Relaxed structures: LaTlInBiSe4

In LaTlInBiSe4, every Bi atom was replaced by As, Y or Sb. Each began in the structure of LaTlInBiSe4, and the atoms and the lattice relaxed within its symmetry.

LaTlInBiSe4 (P2/m), relaxed in TM (VASP):
{"group": "P2/m", "cell": {"a": 7.418, "b": 4.265, "c": 8.015, "beta": 107.84}, "sites": [["Bi", "1e", 0.5, 0.5, 0], ["In", "1g", 0.5, 0, 0.5], ["La", "1a", 0, 0, 0], ["Se", "2m", 0.2655, 0, 0.7824], ["Se", "2n", 0.2442, 0.5, 0.2191], ["Tl", "1f", 0, 0.5, 0.5]]}

LaTlInBiSe4 (P2/m), relaxed in r2SCAN0 (VASP):
{"group": "P2/m", "cell": {"a": 7.469, "b": 4.316, "c": 8.056, "beta": 108.0}, "sites": [["Bi", "1e", 0.5, 0.5, 0], ["In", "1g", 0.5, 0, 0.5], ["La", "1a", 0, 0, 0], ["Se", "2m", 0.268, 0, 0.7871], ["Se", "2n", 0.2434, 0.5, 0.2146], ["Tl", "1f", 0, 0.5, 0.5]]}

LaTlInAsSe4 (P2/m), unstable to distortion according to a learned potential, relaxed in PBEsol (VASP):
{"group": "P2/m", "cell": {"a": 7.233, "b": 4.116, "c": 7.767, "beta": 107.62}, "sites": [["As", "1e", 0.5, 0.5, 0], ["In", "1g", 0.5, 0, 0.5], ["La", "1a", 0, 0, 0], ["Se", "2m", 0.2883, 0, 0.7975], ["Se", "2n", 0.2623, 0.5, 0.2146], ["Tl", "1f", 0, 0.5, 0.5]]}

LaTlInAsSe4 (P2/m), unstable to distortion according to a learned potential, relaxed in TM (VASP):
{"group": "P2/m", "cell": {"a": 7.202, "b": 4.102, "c": 7.938, "beta": 107.23}, "sites": [["As", "1e", 0.5, 0.5, 0], ["In", "1g", 0.5, 0, 0.5], ["La", "1a", 0, 0, 0], ["Se", "2m", 0.2906, 0, 0.8004], ["Se", "2n", 0.2639, 0.5, 0.2129], ["Tl", "1f", 0, 0.5, 0.5]]}

LaTlInYSe4 (P2/m), relaxed in PBEsol (VASP):
{"group": "P2/m", "cell": {"a": 7.29, "b": 4.2, "c": 7.932, "beta": 107.66}, "sites": [["In", "1g", 0.5, 0, 0.5], ["La", "1a", 0, 0, 0], ["Se", "2m", 0.275, 0, 0.7881], ["Se", "2n", 0.2518, 0.5, 0.2174], ["Tl", "1f", 0, 0.5, 0.5], ["Y", "1e", 0.5, 0.5, 0]]}

LaTlInYSe4 (P2/m), relaxed in TM (VASP):
{"group": "P2/m", "cell": {"a": 7.297, "b": 4.202, "c": 8.058, "beta": 107.38}, "sites": [["In", "1g", 0.5, 0, 0.5], ["La", "1a", 0, 0, 0], ["Se", "2m", 0.2756, 0, 0.7893], ["Se", "2n", 0.2517, 0.5, 0.2168], ["Tl", "1f", 0, 0.5, 0.5], ["Y", "1e", 0.5, 0.5, 0]]}

LaTlInSbSe4 (P2/m), relaxed in PBEsol (VASP):
{"group": "P2/m", "cell": {"a": 7.389, "b": 4.226, "c": 7.814, "beta": 108.07}, "sites": [["In", "1g", 0.5, 0, 0.5], ["La", "1a", 0, 0, 0], ["Sb", "1e", 0.5, 0.5, 0], ["Se", "2m", 0.2708, 0, 0.785], ["Se", "2n", 0.2495, 0.5, 0.2184], ["Tl", "1f", 0, 0.5, 0.5]]}

LaTlInSbSe4 (P2/m), relaxed in TM (VASP):
{"group": "P2/m", "cell": {"a": 7.371, "b": 4.208, "c": 7.97, "beta": 107.57}, "sites": [["In", "1g", 0.5, 0, 0.5], ["La", "1a", 0, 0, 0], ["Sb", "1e", 0.5, 0.5, 0], ["Se", "2m", 0.2738, 0, 0.7886], ["Se", "2n", 0.2509, 0.5, 0.2165], ["Tl", "1f", 0, 0.5, 0.5]]}

LaTlInSbSe4 (P2/m), relaxed in r2SCAN0 (VASP):
{"group": "P2/m", "cell": {"a": 7.414, "b": 4.264, "c": 8.025, "beta": 107.81}, "sites": [["In", "1g", 0.5, 0, 0.5], ["La", "1a", 0, 0, 0], ["Sb", "1e", 0.5, 0.5, 0], ["Se", "2m", 0.2748, 0, 0.7922], ["Se", "2n", 0.2492, 0.5, 0.2123], ["Tl", "1f", 0, 0.5, 0.5]]}

LaTlInYSe4 (P2/m), held on the lattice of LaTlInBiSe4, relaxed in r2SCAN (VASP):
{"group": "P2/m", "cell": {"a": 7.514, "b": 4.332, "c": 8.041, "beta": 108.15}, "sites": [["In", "1g", 0.5, 0, 0.5], ["La", "1a", 0, 0, 0], ["Se", "2m", 0.2759, 0, 0.7937], ["Se", "2n", 0.2496, 0.5, 0.2109], ["Tl", "1f", 0, 0.5, 0.5], ["Y", "1e", 0.5, 0.5, 0]]}

LaTlInYSe4 (P2/m), held on the lattice of LaTlInBiSe4, relaxed in PBEsol (VASP):
{"group": "P2/m", "cell": {"a": 7.428, "b": 4.274, "c": 7.869, "beta": 108.3}, "sites": [["In", "1g", 0.5, 0, 0.5], ["La", "1a", 0, 0, 0], ["Se", "2m", 0.275, 0, 0.7899], ["Se", "2n", 0.2511, 0.5, 0.2147], ["Tl", "1f", 0, 0.5, 0.5], ["Y", "1e", 0.5, 0.5, 0]]}

LaTlInYSe4 (P2/m), held on the lattice of LaTlInBiSe4, relaxed in TM (VASP):
{"group": "P2/m", "cell": {"a": 7.417, "b": 4.266, "c": 8.017, "beta": 107.89}, "sites": [["In", "1g", 0.5, 0, 0.5], ["La", "1a", 0, 0, 0], ["Se", "2m", 0.2756, 0, 0.791], ["Se", "2n", 0.2511, 0.5, 0.2143], ["Tl", "1f", 0, 0.5, 0.5], ["Y", "1e", 0.5, 0.5, 0]]}
